Crystal record: Sc4As3S (Cmmm)

The starting structure is a calculated one from the Alexandria database (agm006016803).

How was it computed?
The geometry is from r2SCAN (our DFT code, 500 eV cutoff) under symmetry constraints. Values from PBEsol (our DFT code) follow a separate relaxation.

Computing times, on virtual CPUs of a shared AMD EPYC server
Method | k-points | One run
r2SCAN (our DFT code) | 7×7×11 | 83 s on 1 CPU
PBEsol (our DFT code) | 7×7×11 | 45 s on 1 CPU
MS0 (VASP) | 7×7×11 | not given
r2SCAN+rVV10 (VASP) | 7×7×11 | not given
HSE06 (our DFT code) | 6×6×9 | 76 s on 8 CPUs
HISS+SOC (our DFT code) | 6×6×9 | 3.8 min on 16 CPUs
One run is the wall time to compute the 8-atom cell from scratch, at fixed geometry with those k-points, plus any analysis of its bands, orbitals and charges, which differs between methods.

The formation energy's elemental references include the S8 molecule. The resistivity is only the part that phonons cause in a perfect, ordered crystal, by the Boltzmann equation with harmonic phonons and no thermal expansion. In tests, half of 74 compounds measured 1.1 to 2 times r2SCAN's value, or 1.2 to 2.1 times PBEsol's, in part from their defects. A quarter measured more, carbides often several times as much, and a few about a third less than was computed. The mean over directions is the inverse of the mean conductivity, and is near a polycrystal's value.

What does the calculation predict?
Formation energy (eV/atom): r2SCAN gives −1.779, PBEsol gives −1.592
Volume per atom (Å³): r2SCAN gives 19.83, PBEsol gives 19.14
Resistivity from phonons at 300 K (mean over directions), in μΩ cm: r2SCAN gives 16.7, PBEsol gives 16.5
Bulk modulus (GPa): PBEsol gives 96

It has no band gap in r2SCAN, and the states at the Fermi level are mainly Sc d. It has none in HSE06 or HISS+SOC either.

What is known of its stability?
At 0 K, r2SCAN finds no imaginary vibration in a supercell of 128 atoms.

Where are the atoms?
data_Sc4As3S
_symmetry_space_group_name_H-M 'Cmmm'
_symmetry_Int_Tables_number 65
_cell_length_a 7.658
_cell_length_b 10.824
_cell_length_c 3.828
_cell_angle_alpha 90
_cell_angle_beta 90
_cell_angle_gamma 90
loop_
_atom_site_label
_atom_site_fract_x
_atom_site_fract_y
_atom_site_fract_z
S1 0 0 0.5
Sc1 0.2505 0 0
Sc2 0 0.2498 0.5
As1 0 0.5 0.5
As2 0.25 0.25 0